Computed properties of CdBi2O6 (P42/mnm)

This crystal was modelled from MgBi2O6 (P42/mnm) by replacing Mg by Zn, then replacing Zn by Cd.

How was it computed?
Structure relaxed by PBE in the program Quantum ESPRESSO. Relaxed separately: the machine-learned potential MACE-MPA-0.

Computing times, on virtual CPUs of a shared server
Method | k-points | One run
PBE (Quantum ESPRESSO) | 7×7×4 | 4.3 min on 16 CPUs
revTPSS (VASP) | 7×7×4 | not given
MACE-MPA-0 | n/a | under 1 s on 1 CPU
One run is the wall time to compute the 18-atom cell from scratch, at fixed geometry with those k-points, plus any analysis of its bands, orbitals and charges, which differs between methods.

Where are the atoms?
Tetragonal, P42/mnm (No. 136), with a = 5.060 Å, c = 10.275 Å
O 8j (0.302, 0.302, 0.3257), 4f (0.314, 0.314, 0)
Cd 2a (0, 0, 0)
Bi 4e (0, 0, 0.3326)

Cd has 6 O at 2.25 to 2.29 Å; Bi has 6 O at 2.16 to 2.17 Å.

What does the calculation predict?
Property | PBE | MACE-MPA-0
Formation energy (eV/atom) | −0.778 | −1.033
Volume per atom (Å³) | 14.61 | 14.68
Bulk modulus (GPa) | n/a | 106

It has no band gap in PBE. In VASP, PBE gives a formation energy of −0.860 eV/atom.

What is known of its stability?
At 0 K, MACE-MPA-0 finds no imaginary vibration in a supercell of 72 atoms.